Relaxed structures: SrY2O4

In SrY2O4, one Y atom in 8 was replaced by Ca, In or Lu. All runs used one cell of 28 atoms, in which the atoms and the lattice relaxed.

SrY2O4 (Fd-3m), relaxed in r2SCAN+D3(BJ):
{"group": "Fd-3m", "origin": 2, "cell": {"a": 9.752}, "sites": [["O", "32e", 0.0168, 0.0168, 0.7332], ["Sr", "8a", 0.125, 0.125, 0.125], ["Y", "16d", 0, 0, 0.5]]}

SrY2O4 (Fd-3m), relaxed in r2SCANh:
{"group": "Fd-3m", "origin": 2, "cell": {"a": 9.764}, "sites": [["O", "32e", 0.017, 0.017, 0.733], ["Sr", "8a", 0.125, 0.125, 0.125], ["Y", "16d", 0, 0, 0.5]]}

Ca substituting for Y in SrY2O4 (Fd-3m), 1 in 8, spin-polarized, relaxed in r2SCAN:
{"group": "P2/m", "cell": {"a": 6.918, "b": 6.924, "c": 9.803, "beta": 90.04}, "sites": [["Ca", "1c", 0, 0, 0.5], ["O", "2m", 0.0392, 0, 0.2584], ["O", "2m", 0.4679, 0, 0.2661], ["O", "2n", 0.0334, 0.5, 0.2326], ["O", "2n", 0.4669, 0.5, 0.231], ["O", "4o", 0.2501, 0.285, 0.0163], ["O", "4o", 0.2589, 0.2216, 0.4801], ["Sr", "2m", 0.2486, 0, 0.8758], ["Sr", "2n", 0.2519, 0.5, 0.6246], ["Y", "1b", 0, 0.5, 0], ["Y", "1e", 0.5, 0.5, 0], ["Y", "1g", 0.5, 0, 0.5], ["Y", "4o", 0.2493, 0.2487, 0.2505]]}

Ca substituting for Y in SrY2O4 (Fd-3m), 1 in 8, spin-polarized, relaxed in PBEsol:
{"group": "P2/m", "cell": {"a": 6.87, "b": 6.876, "c": 9.738, "beta": 90.04}, "sites": [["Ca", "1c", 0, 0, 0.5], ["O", "2m", 0.0387, 0, 0.2583], ["O", "2m", 0.468, 0, 0.266], ["O", "2n", 0.0329, 0.5, 0.2327], ["O", "2n", 0.4671, 0.5, 0.2311], ["O", "4o", 0.2501, 0.2847, 0.0162], ["O", "4o", 0.2588, 0.222, 0.4802], ["Sr", "2m", 0.2487, 0, 0.8758], ["Sr", "2n", 0.2522, 0.5, 0.6245], ["Y", "1b", 0, 0.5, 0], ["Y", "1e", 0.5, 0.5, 0], ["Y", "1g", 0.5, 0, 0.5], ["Y", "4o", 0.2491, 0.2488, 0.2508]]}

Ca substituting for Y in SrY2O4 (Fd-3m), 1 in 8, spin-polarized, relaxed in r2SCAN+D3(BJ):
{"group": "P2/m", "cell": {"a": 6.896, "b": 6.904, "c": 9.775, "beta": 90.01}, "sites": [["Ca", "1c", 0, 0, 0.5], ["O", "2m", 0.0387, 0, 0.2586], ["O", "2m", 0.4681, 0, 0.2661], ["O", "2n", 0.033, 0.5, 0.2328], ["O", "2n", 0.467, 0.5, 0.2312], ["O", "4o", 0.2501, 0.2847, 0.0163], ["O", "4o", 0.2587, 0.2217, 0.4803], ["Sr", "2m", 0.2486, 0, 0.8758], ["Sr", "2n", 0.2521, 0.5, 0.6245], ["Y", "1b", 0, 0.5, 0], ["Y", "1e", 0.5, 0.5, 0], ["Y", "1g", 0.5, 0, 0.5], ["Y", "4o", 0.2491, 0.2487, 0.2506]]}

Ca substituting for Y in SrY2O4 (Fd-3m), 1 in 8, spin-polarized, relaxed in r2SCANh:
{"group": "P2/m", "cell": {"a": 6.903, "b": 6.91, "c": 9.797, "beta": 90.01}, "sites": [["Ca", "1c", 0, 0, 0.5], ["O", "2m", 0.0391, 0, 0.2586], ["O", "2m", 0.4681, 0, 0.2665], ["O", "2n", 0.0333, 0.5, 0.2326], ["O", "2n", 0.4668, 0.5, 0.2309], ["O", "4o", 0.2501, 0.2849, 0.0166], ["O", "4o", 0.2591, 0.2217, 0.4801], ["Sr", "2m", 0.2484, 0, 0.876], ["Sr", "2n", 0.2522, 0.5, 0.6247], ["Y", "1b", 0, 0.5, 0], ["Y", "1e", 0.5, 0.5, 0], ["Y", "1g", 0.5, 0, 0.5], ["Y", "4o", 0.2492, 0.2484, 0.2501]]}

Ca substituting for Y in SrY2O4 (Fd-3m), 1 in 8, spin-polarized, relaxed in HSE06:
{"group": "P2/m", "cell": {"a": 6.902, "b": 6.907, "c": 9.798, "beta": 90.04}, "sites": [["Ca", "1c", 0, 0, 0.5], ["O", "2m", 0.0395, 0, 0.258], ["O", "2m", 0.4683, 0, 0.2666], ["O", "2n", 0.0333, 0.5, 0.2326], ["O", "2n", 0.467, 0.5, 0.2308], ["O", "4o", 0.2501, 0.2849, 0.0165], ["O", "4o", 0.2596, 0.2221, 0.4801], ["Sr", "2m", 0.2483, 0, 0.8761], ["Sr", "2n", 0.2524, 0.5, 0.625], ["Y", "1b", 0, 0.5, 0], ["Y", "1e", 0.5, 0.5, 0], ["Y", "1g", 0.5, 0, 0.5], ["Y", "4o", 0.2493, 0.2483, 0.2498]]}

In substituting for Y in SrY2O4 (Fd-3m), 1 in 8, relaxed in r2SCAN:
{"group": "P2/m", "cell": {"a": 6.86, "b": 6.922, "c": 9.737, "beta": 90.73}, "sites": [["In", "1g", 0.5, 0, 0.5], ["O", "2m", 0.0386, 0, 0.2671], ["O", "2m", 0.4735, 0, 0.2725], ["O", "2n", 0.0376, 0.5, 0.2353], ["O", "2n", 0.4698, 0.5, 0.2331], ["O", "4o", 0.2505, 0.2828, 0.0179], ["O", "4o", 0.255, 0.2137, 0.4857], ["Sr", "2m", 0.2479, 0, 0.874], ["Sr", "2n", 0.2482, 0.5, 0.6237], ["Y", "1b", 0, 0.5, 0], ["Y", "1c", 0, 0, 0.5], ["Y", "1e", 0.5, 0.5, 0], ["Y", "4o", 0.2556, 0.2496, 0.2524]]}

In substituting for Y in SrY2O4 (Fd-3m), 1 in 8, relaxed in PBEsol:
{"group": "P2/m", "cell": {"a": 6.82, "b": 6.878, "c": 9.677, "beta": 90.72}, "sites": [["In", "1g", 0.5, 0, 0.5], ["O", "2m", 0.0384, 0, 0.267], ["O", "2m", 0.4736, 0, 0.2711], ["O", "2n", 0.0375, 0.5, 0.2351], ["O", "2n", 0.4698, 0.5, 0.2331], ["O", "4o", 0.2504, 0.2826, 0.0177], ["O", "4o", 0.2538, 0.2151, 0.4858], ["Sr", "2m", 0.2476, 0, 0.8742], ["Sr", "2n", 0.2482, 0.5, 0.6245], ["Y", "1b", 0, 0.5, 0], ["Y", "1c", 0, 0, 0.5], ["Y", "1e", 0.5, 0.5, 0], ["Y", "4o", 0.2554, 0.2497, 0.2522]]}

In substituting for Y in SrY2O4 (Fd-3m), 1 in 8, relaxed in r2SCAN+D3(BJ):
{"group": "P2/m", "cell": {"a": 6.846, "b": 6.902, "c": 9.701, "beta": 90.73}, "sites": [["In", "1g", 0.5, 0, 0.5], ["O", "2m", 0.0386, 0, 0.2669], ["O", "2m", 0.4737, 0, 0.2723], ["O", "2n", 0.0376, 0.5, 0.2356], ["O", "2n", 0.4698, 0.5, 0.2333], ["O", "4o", 0.2505, 0.2826, 0.0175], ["O", "4o", 0.2551, 0.2139, 0.4862], ["Sr", "2m", 0.2479, 0, 0.8737], ["Sr", "2n", 0.2483, 0.5, 0.6241], ["Y", "1b", 0, 0.5, 0], ["Y", "1c", 0, 0, 0.5], ["Y", "1e", 0.5, 0.5, 0], ["Y", "4o", 0.2556, 0.2496, 0.2524]]}

In substituting for Y in SrY2O4 (Fd-3m), 1 in 8, relaxed in r2SCANh:
{"group": "P2/m", "cell": {"a": 6.847, "b": 6.908, "c": 9.719, "beta": 90.74}, "sites": [["In", "1g", 0.5, 0, 0.5], ["O", "2m", 0.0386, 0, 0.2673], ["O", "2m", 0.4734, 0, 0.273], ["O", "2n", 0.0377, 0.5, 0.2354], ["O", "2n", 0.4697, 0.5, 0.2331], ["O", "4o", 0.2506, 0.2828, 0.0179], ["O", "4o", 0.2555, 0.2134, 0.4858], ["Sr", "2m", 0.2483, 0, 0.8738], ["Sr", "2n", 0.2483, 0.5, 0.6236], ["Y", "1b", 0, 0.5, 0], ["Y", "1c", 0, 0, 0.5], ["Y", "1e", 0.5, 0.5, 0], ["Y", "4o", 0.2556, 0.2495, 0.2525]]}

In substituting for Y in SrY2O4 (Fd-3m), 1 in 8, relaxed in HSE06:
{"group": "P2/m", "cell": {"a": 6.844, "b": 6.902, "c": 9.721, "beta": 90.71}, "sites": [["In", "1g", 0.5, 0, 0.5], ["O", "2m", 0.0382, 0, 0.2674], ["O", "2m", 0.4731, 0, 0.2724], ["O", "2n", 0.0373, 0.5, 0.2351], ["O", "2n", 0.4696, 0.5, 0.233], ["O", "4o", 0.2506, 0.2827, 0.0179], ["O", "4o", 0.2549, 0.214, 0.4855], ["Sr", "2m", 0.2483, 0, 0.8739], ["Sr", "2n", 0.2486, 0.5, 0.6238], ["Y", "1b", 0, 0.5, 0], ["Y", "1c", 0, 0, 0.5], ["Y", "1e", 0.5, 0.5, 0], ["Y", "4o", 0.2553, 0.2496, 0.2523]]}

Lu substituting for Y in SrY2O4 (Fd-3m), 1 in 8, relaxed in r2SCAN:
{"group": "P2/m", "cell": {"a": 6.884, "b": 6.914, "c": 9.761, "beta": 90.28}, "sites": [["Lu", "1g", 0.5, 0, 0.5], ["O", "2m", 0.0355, 0, 0.2672], ["O", "2m", 0.4693, 0, 0.2706], ["O", "2n", 0.0349, 0.5, 0.2343], ["O", "2n", 0.4677, 0.5, 0.2332], ["O", "4o", 0.2503, 0.2832, 0.0175], ["O", "4o", 0.2538, 0.2138, 0.4843], ["Sr", "2m", 0.2498, 0, 0.8743], ["Sr", "2n", 0.2499, 0.5, 0.6236], ["Y", "1b", 0, 0.5, 0], ["Y", "1c", 0, 0, 0.5], ["Y", "1e", 0.5, 0.5, 0], ["Y", "4o", 0.2522, 0.2496, 0.2511]]}

Lu substituting for Y in SrY2O4 (Fd-3m), 1 in 8, relaxed in PBEsol:
{"group": "P2/m", "cell": {"a": 6.841, "b": 6.868, "c": 9.696, "beta": 90.26}, "sites": [["Lu", "1g", 0.5, 0, 0.5], ["O", "2m", 0.0352, 0, 0.267], ["O", "2m", 0.4695, 0, 0.2701], ["O", "2n", 0.0347, 0.5, 0.2343], ["O", "2n", 0.4678, 0.5, 0.2333], ["O", "4o", 0.2503, 0.2829, 0.0173], ["O", "4o", 0.2535, 0.2143, 0.4844], ["Sr", "2m", 0.2497, 0, 0.8744], ["Sr", "2n", 0.2499, 0.5, 0.6239], ["Y", "1b", 0, 0.5, 0], ["Y", "1c", 0, 0, 0.5], ["Y", "1e", 0.5, 0.5, 0], ["Y", "4o", 0.2521, 0.2497, 0.251]]}

Lu substituting for Y in SrY2O4 (Fd-3m), 1 in 8, relaxed in r2SCAN+D3(BJ):
{"group": "P2/m", "cell": {"a": 6.864, "b": 6.894, "c": 9.729, "beta": 90.28}, "sites": [["Lu", "1g", 0.5, 0, 0.5], ["O", "2m", 0.0354, 0, 0.2669], ["O", "2m", 0.4696, 0, 0.2704], ["O", "2n", 0.0348, 0.5, 0.2344], ["O", "2n", 0.468, 0.5, 0.2334], ["O", "4o", 0.2503, 0.283, 0.0173], ["O", "4o", 0.2538, 0.214, 0.4845], ["Sr", "2m", 0.2497, 0, 0.8743], ["Sr", "2n", 0.2497, 0.5, 0.6236], ["Y", "1b", 0, 0.5, 0], ["Y", "1c", 0, 0, 0.5], ["Y", "1e", 0.5, 0.5, 0], ["Y", "4o", 0.2523, 0.2496, 0.2511]]}

Lu substituting for Y in SrY2O4 (Fd-3m), 1 in 8, relaxed in r2SCANh:
{"group": "P2/m", "cell": {"a": 6.876, "b": 6.902, "c": 9.743, "beta": 90.26}, "sites": [["Lu", "1g", 0.5, 0, 0.5], ["O", "2m", 0.0356, 0, 0.2671], ["O", "2m", 0.469, 0, 0.2704], ["O", "2n", 0.0351, 0.5, 0.2342], ["O", "2n", 0.4675, 0.5, 0.2332], ["O", "4o", 0.2503, 0.2833, 0.0174], ["O", "4o", 0.2536, 0.2139, 0.4842], ["Sr", "2m", 0.2497, 0, 0.8743], ["Sr", "2n", 0.2498, 0.5, 0.6239], ["Y", "1b", 0, 0.5, 0], ["Y", "1c", 0, 0, 0.5], ["Y", "1e", 0.5, 0.5, 0], ["Y", "4o", 0.2522, 0.2496, 0.251]]}

Lu substituting for Y in SrY2O4 (Fd-3m), 1 in 8, relaxed in HSE06:
{"group": "P2/m", "cell": {"a": 6.876, "b": 6.9, "c": 9.744, "beta": 90.22}, "sites": [["Lu", "1g", 0.5, 0, 0.5], ["O", "2m", 0.0352, 0, 0.2671], ["O", "2m", 0.4686, 0, 0.2696], ["O", "2n", 0.0348, 0.5, 0.234], ["O", "2n", 0.4674, 0.5, 0.2332], ["O", "4o", 0.2502, 0.2834, 0.0173], ["O", "4o", 0.2528, 0.2145, 0.484], ["Sr", "2m", 0.2497, 0, 0.8745], ["Sr", "2n", 0.2498, 0.5, 0.624], ["Y", "1b", 0, 0.5, 0], ["Y", "1c", 0, 0, 0.5], ["Y", "1e", 0.5, 0.5, 0], ["Y", "4o", 0.2518, 0.2497, 0.2509]]}
